Relaxed structures: Pb2SnZnTe4

In Pb2SnZnTe4, every Zn atom was replaced by Be, Mg or Cd. Each began in the structure of Pb2SnZnTe4, and the atoms and the lattice relaxed within its symmetry.

Pb2SnCdTe4 (C2/m), held on the lattice of Pb2SnZnTe4, relaxed in PBEsol (VASP):
{"group": "C2/m", "cell": {"a": 14.72, "b": 4.364, "c": 7.553, "beta": 99.56}, "sites": [["Cd", "2b", 0, 0.5, 0], ["Pb", "4i", 0.2466, 0.5, 0.7499], ["Sn", "2c", 0, 0, 0.5], ["Te", "4i", 0.1146, 0, 0.8808], ["Te", "4i", 0.1202, 0.5, 0.3652]]}
